Relaxed structures: In2GaAl2P5

One point defect at a time was put into In2GaAl2P5: In-on-Al antisite (site 1 of 2); Al vacancy (site 2 of 2); Al interstitial. The perfect cell has 30 atoms. Its lattice was held, and the atoms relaxed.

In2GaAl2P5 (Cm), relaxed in r2SCAN:
{"group": "Cm", "cell": {"a": 6.908, "b": 3.988, "c": 16.483, "beta": 98.03}, "sites": [["Al", "2a", 0.1001, 0.5, 0.7997], ["Al", "2a", 0.4016, 0, 0.2047], ["Ga", "2a", 0.2986, 0.5, 0.3954], ["In", "2a", 0.0011, 0, 0.0034], ["In", "2a", 0.1992, 0, 0.5984], ["P", "2a", 0.0533, 0, 0.16], ["P", "2a", 0.1479, 0.5, 0.944], ["P", "2a", 0.2519, 0, 0.7551], ["P", "2a", 0.3462, 0.5, 0.5395], ["P", "2a", 0.4501, 0, 0.3498]]}

In2GaAl2P5 (Cm), relaxed in PBEsol:
{"group": "Cm", "cell": {"a": 6.889, "b": 3.977, "c": 16.42, "beta": 98.04}, "sites": [["Al", "2a", 0.1001, 0.5, 0.7995], ["Al", "2a", 0.4015, 0, 0.2045], ["Ga", "2a", 0.2986, 0.5, 0.3953], ["In", "2a", 0.001, 0, 0.0035], ["In", "2a", 0.1992, 0, 0.5984], ["P", "2a", 0.0533, 0, 0.1599], ["P", "2a", 0.1479, 0.5, 0.9442], ["P", "2a", 0.252, 0, 0.755], ["P", "2a", 0.3462, 0.5, 0.5396], ["P", "2a", 0.4502, 0, 0.35]]}

A neutral In-on-Al antisite (site 1 of 2) in In2GaAl2P5 (Cm), 30-atom cell, relaxed in r2SCAN:
30
Lattice="6.9082 0 0 3.4541 5.9827 0 -2.3027 0 16.3216" pbc="T T T"
In 0.03 0 0.091
In 3.438 2.023 0.091
In 6.892 3.96 0.091
P 0.008 0 2.638
P 3.45 2.004 2.638
P 6.904 3.979 2.638
Al 2.307 0 3.346
Al 5.755 1.991 3.355
Al 2.301 3.991 3.355
P 2.307 0 5.703
P 5.756 1.991 5.716
P 2.302 3.991 5.716
Ga 4.601 0 6.448
Ga 1.154 1.99 6.44
Ga 4.609 3.993 6.44
P 4.589 0 8.788
P 1.158 1.981 8.782
P 4.612 4.001 8.782
In -0.019 0 9.731
In 3.462 2.012 9.731
In 6.916 3.971 9.731
P -0.124 0 12.27
P 3.518 2.103 12.27
P 6.972 3.879 12.27
Al 5.758 1.994 13.047
Al 2.304 3.989 13.047
In 2.304 0 13.055
P 5.756 1.993 15.405
P 2.302 3.989 15.405
P 2.301 0 15.565

A neutral In-on-Al antisite (site 1 of 2) in In2GaAl2P5 (Cm), 30-atom cell, relaxed in PBEsol:
30
Lattice="6.8891 0 0 3.4446 5.9662 0 -2.2964 0 16.2586" pbc="T T T"
In 0.029 0 0.092
In 3.429 2.017 0.092
In 6.873 3.949 0.092
P 0.008 0 2.626
P 3.441 1.998 2.626
P 6.885 3.968 2.626
Al 2.301 0 3.329
Al 5.739 1.985 3.339
Al 2.294 3.981 3.339
P 2.301 0 5.683
P 5.74 1.986 5.697
P 2.296 3.98 5.697
Ga 4.588 0 6.421
Ga 1.151 1.984 6.412
Ga 4.596 3.982 6.412
P 1.154 1.975 8.75
P 4.599 3.991 8.75
P 4.576 0 8.757
In -0.019 0 9.693
In 3.452 2.006 9.694
In 6.897 3.96 9.694
P -0.118 0 12.22
P 3.506 2.093 12.221
P 6.95 3.873 12.221
In 2.298 0 13.005
Al 5.742 1.988 12.995
Al 2.298 3.978 12.995
P 5.74 1.988 15.35
P 2.296 3.978 15.35
P 2.294 0 15.505

A neutral Al vacancy (site 2 of 2) in In2GaAl2P5 (Cm), 30-atom cell, spin-polarized, relaxed in r2SCAN:
29
Lattice="6.9082 0 0 3.4541 5.9827 0 -2.3027 0 16.3216" pbc="T T T"
In 3.45 2.001 0.102
In 6.912 3.988 0.091
In 3.45 5.976 0.102
P 0.036 0.059 2.617
P 3.49 1.936 2.617
P 6.814 3.988 2.606
Al 2.302 0.007 3.344
Al 5.756 1.987 3.344
P 2.306 0 5.713
P 5.76 1.994 5.713
P 2.306 3.988 5.715
Ga 1.155 1.996 6.417
Ga 4.606 3.988 6.416
Ga 8.063 5.981 6.417
P 1.154 2 8.787
P 4.599 3.988 8.786
P 8.063 5.977 8.787
In 0.001 0.001 9.766
In 3.455 1.993 9.766
In 6.907 3.988 9.765
P 0.004 0.001 12.322
P 3.458 1.993 12.322
P 6.909 3.988 12.322
Al 2.305 0.001 13.06
Al 5.759 1.993 13.06
Al 2.305 3.988 13.056
P 2.303 0.001 15.413
P 5.757 1.993 15.413
P 2.298 3.988 15.408

A neutral Al vacancy (site 2 of 2) in In2GaAl2P5 (Cm), 30-atom cell, spin-polarized, relaxed in PBEsol (doubtful):
29
Lattice="6.8891 0 0 3.4446 5.9662 0 -2.2964 0 16.2586" pbc="T T T"
In 3.436 2.001 0.163
In 6.895 3.977 0.159
In 3.436 5.954 0.163
P 3.434 2.007 2.677
P 6.904 3.977 2.672
P 3.434 5.948 2.677
Al 5.741 1.989 3.308
Al 5.741 5.965 3.308
P 2.3 3.977 5.491
P 2.299 0 5.688
P 5.743 1.988 5.688
Ga 1.171 2.025 6.335
Ga 4.555 3.977 6.336
Ga 8.06 5.93 6.335
P 1.156 2.007 8.722
P 4.576 3.977 8.722
P 8.045 5.948 8.722
In 0.004 0.007 9.71
In 3.449 1.982 9.71
In 6.881 3.977 9.718
P 0.004 0.004 12.271
P 3.449 1.984 12.271
P 6.887 3.977 12.279
Al 2.296 0.004 13.028
Al 5.741 1.985 13.028
Al 2.301 3.977 13.016
P 2.293 0.002 15.393
P 5.738 1.987 15.393
P 2.291 3.977 15.381

A neutral Al interstitial in In2GaAl2P5 (Cm), 30-atom cell, spin-polarized, relaxed in r2SCAN:
31
Lattice="6.9082 0 0 3.4541 5.9827 0 -2.3027 0 16.3216" pbc="T T T"
In 0.005 0.006 0.073
In 3.459 1.988 0.073
In 6.905 3.988 0.071
P 3.471 2.05 2.629
P 6.843 3.988 2.625
P 3.471 5.927 2.629
Al 2.371 0.136 3.383
Al 5.825 1.858 3.383
Al 2.137 3.988 3.4
Ga 4.61 3.988 4.171
P 2.324 0.02 5.804
P 5.778 1.974 5.804
P 2.289 3.988 5.811
Ga 4.616 0.004 6.547
Ga 1.162 1.99 6.547
Al 4.619 3.988 6.697
P 4.615 0.001 8.897
P 1.161 1.993 8.897
P 4.616 3.988 8.997
In -0.007 0.025 9.879
In 3.447 1.969 9.879
In 6.95 3.988 9.878
P -0.015 0.003 12.418
P 3.439 1.992 12.418
P 6.898 3.988 12.414
Al 5.745 1.996 13.113
Al 2.29 3.988 13.114
Al 5.745 5.981 13.113
P 5.762 1.999 15.457
P 2.301 3.988 15.455
P 5.762 5.978 15.457

A neutral Al interstitial in In2GaAl2P5 (Cm), 30-atom cell, spin-polarized, relaxed in PBEsol:
31
Lattice="6.8891 0 0 3.4446 5.9662 0 -2.2964 0 16.2586" pbc="T T T"
In 0.009 0.002 0.072
In 3.453 1.987 0.072
In 6.882 3.977 0.075
P 3.485 2.07 2.618
P 6.8 3.977 2.618
P 3.485 5.884 2.618
Al 2.383 0.156 3.361
Al 5.827 1.832 3.361
Al 2.114 3.977 3.381
Ga 4.603 3.977 4.159
P 2.304 0.008 5.776
P 5.749 1.981 5.776
P 2.29 3.977 5.786
Ga 4.595 0.003 6.506
Ga 1.15 1.985 6.506
Al 4.596 3.977 6.7
P 4.606 0.001 8.853
P 1.161 1.987 8.853
P 4.605 3.977 8.996
In -0.009 0.035 9.846
In 3.436 1.954 9.846
In 6.943 3.977 9.843
P -0.02 0.006 12.373
P 3.424 1.983 12.373
P 6.875 3.977 12.367
Al 5.724 1.992 13.063
Al 2.28 3.977 13.052
Al 5.724 5.963 13.063
P 5.746 1.995 15.407
P 2.297 3.977 15.389
P 5.746 5.96 15.407
